Relaxed structures: AgFeO2

A uniaxial stress strained AgFeO2 along [1-100]. Positive strain is tensile. The atoms and the rest of the lattice relaxed, so that the only stress is the imposed one.

AgFeO2 (R-3m), +1.5% uniaxial strain along [1-100], spin-polarized, relaxed in PBEsol (VASP):
{"group": "C2/m", "cell": {"a": 4.958, "b": 2.796, "c": 6.478, "beta": 104.95}, "sites": [["Ag", "2a", 0, 0, 0], ["Fe", "2d", 0, 0.5, 0.5], ["O", "4i", 0.116, 0, 0.3413]]}

AgFeO2 (R-3m), +3% uniaxial strain along [1-100], spin-polarized, relaxed in PBEsol (VASP):
{"group": "C2/m", "cell": {"a": 5.032, "b": 2.783, "c": 6.46, "beta": 105.34}, "sites": [["Ag", "2a", 0, 0, 0], ["Fe", "2d", 0, 0.5, 0.5], ["O", "4i", 0.1177, 0, 0.3421]]}

AgFeO2 (R-3m), +4.5% uniaxial strain along [1-100], other dimensions held, spin-polarized, relaxed in PBEsol (VASP):
{"group": "C2/m", "cell": {"a": 5.105, "b": 2.82, "c": 6.505, "beta": 105.16}, "sites": [["Ag", "2a", 0, 0, 0], ["Fe", "2d", 0, 0.5, 0.5], ["O", "4i", 0.1192, 0, 0.3447]]}
